Relaxed structures: FeIn2S4

In FeIn2S4, the spins of the Fe atoms were started parallel, alternating in sign from one plane of Fe to the next, or absent. The atoms, the lattice and the sizes of the moments relaxed in each state.

FeIn2S4 (Fd-3m), spins ferromagnetic, relaxed in PBEsol:
{"group": "Fd-3m", "origin": 2, "cell": {"a": 10.5}, "sites": [["Fe", "8b", 0.125, 0.125, 0.625], ["In", "16c", 0, 0, 0], ["S", "32e", 0.0005, 0.0005, 0.2495]]}

FeIn2S4 (Fd-3m), spins alternating (001) planes, relaxed in PBEsol:
{"group": "Fd-3m", "origin": 2, "cell": {"a": 10.491}, "sites": [["Fe", "8b", 0.125, 0.125, 0.625], ["In", "16c", 0, 0, 0], ["S", "32e", 0.0004, 0.0004, 0.2496]]}

FeIn2S4 (Fd-3m), no spin, relaxed in PBEsol:
{"group": "Fd-3m", "origin": 2, "cell": {"a": 10.337}, "sites": [["Fe", "8b", 0.125, 0.125, 0.625], ["In", "16c", 0, 0, 0], ["S", "32e", 0.0058, 0.0058, 0.7442]]}
